Relaxed structures: MoSBr

Films of MoSBr with (001) faces were cut to different thicknesses. Each has the bulk's composition, and bare surfaces. Indices refer to the conventional cell of the ordered crystal (F-43m). The in-plane lattice was held at the bulk's, and all atoms relaxed.

MoSBr (F-43m), relaxed in PBE (VASP):
{"group": "F-43m", "cell": {"a": 10.065}, "sites": [["Br", "16e", 0.1287, 0.1287, 0.1287], ["Mo", "16e", 0.098, 0.098, 0.402], ["S", "16e", 0.1309, 0.1309, 0.6309]]}

The (001) surface of MoSBr (F-43m), 5.0 Å film, relaxed in PBE (VASP):
12
Lattice="7.1173 0 0 0 7.1173 0 0 0 15.6347" pbc="T T F"
Br 3.559 1.622 6.418
S 0 1.828 6.434
S 0 5.289 6.434
Br 3.559 5.495 6.418
Mo 1.435 0 6.898
Mo 5.682 0 6.898
Mo 0 1.435 8.736
Mo 0 5.682 8.736
S 1.828 0 9.201
S 5.289 0 9.201
Br 1.622 3.559 9.216
Br 5.495 3.559 9.216

The (001) surface of MoSBr (F-43m), 10.1 Å film, relaxed in PBE (VASP):
24
Lattice="7.1173 0 0 0 7.1173 0 0 0 20.6668" pbc="T T F"
Br 3.559 1.617 6.391
Br 3.559 5.5 6.391
S 0 1.832 6.486
S 0 5.285 6.486
Mo 1.42 0 6.918
Mo 5.698 0 6.918
Mo 0 1.412 8.827
Mo 0 5.705 8.827
Br 1.731 3.559 9.097
Br 5.387 3.559 9.097
S 1.856 0 9.187
S 5.261 0 9.187
S 3.559 1.703 11.48
S 3.559 5.415 11.48
Br 0 1.828 11.57
Br 0 5.289 11.57
Mo 2.146 3.559 11.84
Mo 4.971 3.559 11.84
Mo 3.559 2.139 13.749
Mo 3.559 4.978 13.749
S 1.726 3.559 14.181
S 5.391 3.559 14.181
Br 1.941 0 14.276
Br 5.176 0 14.276

The (001) surface of MoSBr (F-43m), 15.1 Å film, relaxed in PBE (VASP):
36
Lattice="7.1173 0 0 0 7.1173 0 0 0 25.6989" pbc="T T F"
Br 3.559 1.617 6.387
Br 3.559 5.5 6.387
S 0 1.833 6.481
S 0 5.285 6.481
Mo 1.42 0 6.914
Mo 5.698 0 6.914
Mo 0 1.413 8.822
Mo 0 5.705 8.822
Br 1.732 3.559 9.1
Br 5.386 3.559 9.1
S 1.857 0 9.183
S 5.261 0 9.183
S 3.559 1.696 11.533
S 3.559 5.421 11.533
Br 0 1.833 11.558
Br 0 5.284 11.558
Mo 2.164 3.559 11.862
Mo 4.953 3.559 11.862
Mo 3.559 2.164 13.837
Mo 3.559 4.953 13.837
Br 1.833 0 14.141
Br 5.284 0 14.141
S 1.696 3.559 14.166
S 5.421 3.559 14.166
S 0 1.857 16.516
S 0 5.261 16.516
Br 3.559 1.732 16.599
Br 3.559 5.386 16.599
Mo 1.413 0 16.877
Mo 5.705 0 16.877
Mo 0 1.42 18.785
Mo 0 5.698 18.785
S 1.833 0 19.217
S 5.285 0 19.217
Br 1.617 3.559 19.311
Br 5.5 3.559 19.311
